Mg2Zr2Au2AgZn (P-4m2)

This crystal was modelled from Mg2Sc2Au2AgZn (P-4m2) by replacing Sc by Zr.

Method
r2SCAN: meta-GGA DFT (our DFT code), gave the structure
PBEsol: plane-wave DFT (our DFT code), relaxed for itself
PET-MAD-S 1.6: machine-learned potential, relaxed for itself

Computing times, on virtual CPUs of a shared AMD EPYC server
Method | k-points | One run
r2SCAN (our DFT code) | 9×9×6 | 92 s on 1 CPU
PBEsol (our DFT code) | 9×9×6 | 55 s on 1 CPU
mBEEF (VASP) | 9×9×6 | not given
r2SCAN+SOC (our DFT code) | 9×9×6 | 97 s on 2 CPUs
HSEsol (our DFT code) | 7×7×5 | 61 s on 6 CPUs
HSE06 (our DFT code) | 7×7×5 | 60 s on 6 CPUs
PET-MAD-S 1.6 | n/a | under 1 s on 1 CPU
One run is the wall time to compute the 8-atom cell from scratch, at fixed geometry with those k-points, plus any analysis of its bands, orbitals and charges, which differs between methods.

The resistivity is only the part that phonons cause in a perfect, ordered crystal, by the Boltzmann equation with harmonic phonons and no thermal expansion. In tests, half of 74 compounds measured 1.1 to 2 times r2SCAN's value, or 1.2 to 2.1 times PBEsol's, in part from their defects. A quarter measured more, carbides often several times as much, and a few about a third less than was computed. Spin-orbit coupling is left out, and can matter with Au: in tests with Ta, W, Re, Ir and Pt, leaving it out put the resistivity 4 to 36% low. The mean over directions is the inverse of the mean conductivity, and is near a polycrystal's value.

Properties
Property | Method and value
Formation energy (eV/atom) | r2SCAN gives −0.450, PBEsol gives −0.447, PET-MAD-S 1.6 gives −0.420
Volume per atom (Å³) | r2SCAN gives 18.41, PBEsol gives 18.03, PET-MAD-S 1.6 gives 18.49
Resistivity from phonons at 300 K (mean over directions), in μΩ cm | r2SCAN gives 21.9, PBEsol gives 20.8
Bulk modulus (GPa) | PBEsol gives 115, PET-MAD-S 1.6 gives 94

It has no band gap in r2SCAN. It has none in HSEsol or HSE06 either.

Stability
At 0 K, r2SCAN finds no imaginary vibration in a supercell of 144 atoms.

Structure
The crystal is tetragonal (P-4m2). Its primitive cell in extended XYZ format, in Å:
8
Lattice="4.7001 0 0 0 4.7001 0 0 0 6.6658" pbc="T T T"
Mg 0 2.35 5.015
Mg 2.35 0 1.651
Zr 0 2.35 1.711
Zr 2.35 0 4.955
Zn 2.35 2.35 3.333
Ag 0 0 0
Au 2.35 2.35 0
Au 0 0 3.333